Relaxed structures: LaPdSn2

Films of LaPdSn2 with (100) faces were cut to different thicknesses. Each has the bulk's composition, and bare surfaces. The in-plane lattice was held at the bulk's, and all atoms relaxed.

The (100) surface of LaPdSn2 (Cmcm), 4.5 Å film, relaxed in r2SCAN:
16
Lattice="19.2114 0 0 0 4.6337 0 0 0 15.2443" pbc="T T F"
Sn 14.38 1.158 6.188
Sn 4.832 3.475 6.188
Pd 3.511 1.158 6.616
Pd 15.701 3.475 6.616
Sn 0.817 1.158 6.721
Sn 18.394 3.475 6.721
La 7.133 1.158 6.8
La 12.079 3.475 6.8
La 16.738 1.158 8.444
La 2.473 3.475 8.444
Sn 10.423 1.158 8.523
Sn 8.788 3.475 8.523
Pd 13.116 1.158 8.629
Pd 6.095 3.475 8.629
Sn 4.774 1.158 9.057
Sn 14.437 3.475 9.057

The (100) surface of LaPdSn2 (Cmcm), 4.5 Å film, relaxed in PBEsol:
16
Lattice="18.9844 0 0 0 4.6254 0 0 0 15.2443" pbc="T T F"
Sn 14.288 1.156 6.11
Sn 4.696 3.469 6.11
Pd 3.483 1.156 6.715
La 6.952 1.156 6.707
La 12.033 3.469 6.707
Pd 15.501 3.469 6.715
Sn 0.819 1.156 6.937
Sn 18.166 3.469 6.937
Sn 10.311 1.156 8.308
Sn 8.674 3.469 8.308
Pd 12.975 1.156 8.53
La 16.444 1.156 8.538
La 2.541 3.469 8.538
Pd 6.009 3.469 8.53
Sn 4.796 1.156 9.134
Sn 14.188 3.469 9.134

The (100) surface of LaPdSn2 (Cmcm), 6.7 Å film, relaxed in r2SCAN:
24
Lattice="19.2114 0 0 0 4.6337 0 0 0 17.4886" pbc="T T F"
Sn 14.292 1.158 6.165
Sn 4.919 3.475 6.165
Pd 3.54 1.158 6.539
Pd 15.672 3.475 6.539
La 7.288 1.158 6.63
La 11.923 3.475 6.63
Sn 0.89 1.158 7.085
Sn 18.322 3.475 7.085
Sn 4.918 1.158 8.744
Sn 10.408 1.158 8.744
Pd 13.026 1.158 8.744
La 16.706 1.158 8.744
La 2.505 3.475 8.744
Pd 6.186 3.475 8.744
Sn 8.803 3.475 8.744
Sn 14.293 3.475 8.744
Sn 0.89 1.158 10.404
Sn 18.322 3.475 10.404
Pd 3.54 1.158 10.949
La 7.288 1.158 10.859
La 11.923 3.475 10.859
Pd 15.672 3.475 10.949
Sn 14.292 1.158 11.324
Sn 4.919 3.475 11.324

The (100) surface of LaPdSn2 (Cmcm), 6.7 Å film, relaxed in PBEsol:
24
Lattice="18.9844 0 0 0 4.6254 0 0 0 17.4886" pbc="T T F"
Sn 14.132 1.156 6.183
Sn 4.853 3.469 6.183
Pd 3.495 1.156 6.525
Pd 15.489 3.469 6.525
La 7.196 1.156 6.682
La 11.789 3.469 6.682
Sn 0.886 1.156 7.106
Sn 18.099 3.469 7.106
Sn 4.818 1.156 8.744
Sn 10.291 1.156 8.744
Pd 12.898 1.156 8.744
La 16.519 1.156 8.744
La 2.465 3.469 8.744
Pd 6.087 3.469 8.744
Sn 8.694 3.469 8.744
Sn 14.167 3.469 8.744
Sn 0.886 1.156 10.383
Sn 18.099 3.469 10.383
La 7.196 1.156 10.806
La 11.789 3.469 10.806
Pd 3.495 1.156 10.964
Pd 15.489 3.469 10.964
Sn 14.132 1.156 11.306
Sn 4.853 3.469 11.306

The (100) surface of LaPdSn2 (Cmcm), 9.0 Å film, relaxed in r2SCAN:
32
Lattice="19.2114 0 0 0 4.6337 0 0 0 19.7329" pbc="T T F"
Sn 14.423 1.158 6.226
Sn 4.788 3.475 6.226
Sn 0.826 1.158 6.473
Pd 3.458 1.158 6.541
Pd 15.754 3.475 6.541
Sn 18.385 3.475 6.473
La 7.186 1.158 6.687
La 12.025 3.475 6.687
Sn 10.404 1.158 8.638
La 17.122 1.158 8.645
La 2.09 3.475 8.645
Sn 8.807 3.475 8.638
Pd 13.01 1.158 8.703
Pd 6.202 3.475 8.703
Sn 4.796 1.158 8.759
Sn 14.415 3.475 8.759
Pd 3.404 1.158 11.03
Sn 14.402 1.158 10.974
Sn 4.809 3.475 10.974
Pd 15.807 3.475 11.03
Sn 0.799 1.158 11.095
La 7.516 1.158 11.087
La 11.695 3.475 11.087
Sn 18.413 3.475 11.095
La 16.792 1.158 13.046
La 2.42 3.475 13.046
Pd 13.064 1.158 13.192
Pd 6.148 3.475 13.192
Sn 10.432 1.158 13.26
Sn 8.779 3.475 13.26
Sn 4.818 1.158 13.507
Sn 14.394 3.475 13.507

The (100) surface of LaPdSn2 (Cmcm), 9.0 Å film, relaxed in PBEsol:
32
Lattice="18.9844 0 0 0 4.6254 0 0 0 19.7329" pbc="T T F"
Sn 14.19 1.156 6.25
Sn 4.794 3.469 6.25
Pd 3.454 1.156 6.523
Pd 15.531 3.469 6.523
Sn 0.829 1.156 6.648
Sn 18.156 3.469 6.648
La 7.188 1.156 6.788
La 11.797 3.469 6.788
Pd 12.861 1.156 8.717
La 16.853 1.156 8.654
La 2.131 3.469 8.654
Pd 6.123 3.469 8.717
Sn 4.743 1.156 8.755
Sn 10.272 1.156 8.756
Sn 8.712 3.469 8.756
Sn 14.241 3.469 8.755
Sn 0.78 1.156 10.977
Pd 3.369 1.156 11.016
Sn 14.235 1.156 10.978
Sn 4.749 3.469 10.978
Pd 15.616 3.469 11.016
Sn 18.204 3.469 10.977
La 7.361 1.156 11.079
La 11.624 3.469 11.079
La 16.68 1.156 12.945
La 2.304 3.469 12.945
Sn 10.321 1.156 13.085
Sn 8.664 3.469 13.085
Pd 12.946 1.156 13.21
Pd 6.039 3.469 13.21
Sn 4.698 1.156 13.483
Sn 14.287 3.469 13.483

The (100) surface of LaPdSn2 (Cmcm), 11.2 Å film, relaxed in r2SCAN:
40
Lattice="19.2114 0 0 0 4.6337 0 0 0 21.9773" pbc="T T F"
Sn 14.432 1.158 6.202
Sn 4.78 3.475 6.202
Sn 0.826 1.158 6.404
Sn 18.385 3.475 6.404
Pd 3.459 1.158 6.53
Pd 15.753 3.475 6.53
La 7.173 1.158 6.654
La 12.039 3.475 6.654
Sn 10.423 1.158 8.614
Sn 8.788 3.475 8.614
Pd 13.035 1.158 8.682
La 17.112 1.158 8.65
La 2.099 3.475 8.65
Pd 6.176 3.475 8.682
Sn 4.794 1.158 8.754
Sn 14.417 3.475 8.754
Sn 0.791 1.158 10.989
Pd 3.372 1.158 10.989
La 7.563 1.158 10.989
Sn 14.425 1.158 10.989
Sn 4.787 3.475 10.989
La 11.649 3.475 10.989
Pd 15.84 3.475 10.989
Sn 18.42 3.475 10.989
Sn 4.794 1.158 13.224
Sn 14.417 3.475 13.224
Pd 13.035 1.158 13.295
La 17.112 1.158 13.327
La 2.099 3.475 13.327
Pd 6.176 3.475 13.295
Sn 10.423 1.158 13.363
Sn 8.788 3.475 13.363
La 7.173 1.158 15.324
La 12.039 3.475 15.324
Pd 3.459 1.158 15.447
Pd 15.753 3.475 15.447
Sn 0.826 1.158 15.573
Sn 18.385 3.475 15.573
Sn 14.432 1.158 15.775
Sn 4.78 3.475 15.775

The (100) surface of LaPdSn2 (Cmcm), 11.2 Å film, relaxed in PBEsol:
40
Lattice="18.9844 0 0 0 4.6254 0 0 0 21.9773" pbc="T T F"
Sn 14.234 1.156 6.24
Sn 4.75 3.469 6.24
Pd 3.439 1.156 6.549
Pd 15.546 3.469 6.549
Sn 0.824 1.156 6.564
Sn 18.16 3.469 6.564
La 7.148 1.156 6.734
La 11.836 3.469 6.734
Sn 10.282 1.156 8.693
Pd 12.876 1.156 8.686
La 16.868 1.156 8.706
La 2.117 3.469 8.706
Pd 6.108 3.469 8.686
Sn 8.702 3.469 8.693
Sn 4.751 1.156 8.769
Sn 14.233 3.469 8.769
Sn 0.778 1.156 10.989
Pd 3.339 1.156 10.989
La 7.461 1.156 10.989
Sn 14.237 1.156 10.989
Sn 4.747 3.469 10.989
La 11.523 3.469 10.989
Pd 15.645 3.469 10.989
Sn 18.206 3.469 10.989
Sn 4.751 1.156 13.208
Sn 14.233 3.469 13.208
Sn 10.282 1.156 13.284
Pd 12.876 1.156 13.292
La 16.868 1.156 13.271
La 2.117 3.469 13.271
Pd 6.108 3.469 13.292
Sn 8.702 3.469 13.284
La 7.148 1.156 15.243
La 11.836 3.469 15.243
Sn 0.824 1.156 15.413
Pd 3.439 1.156 15.428
Pd 15.546 3.469 15.428
Sn 18.16 3.469 15.413
Sn 14.234 1.156 15.737
Sn 4.75 3.469 15.737
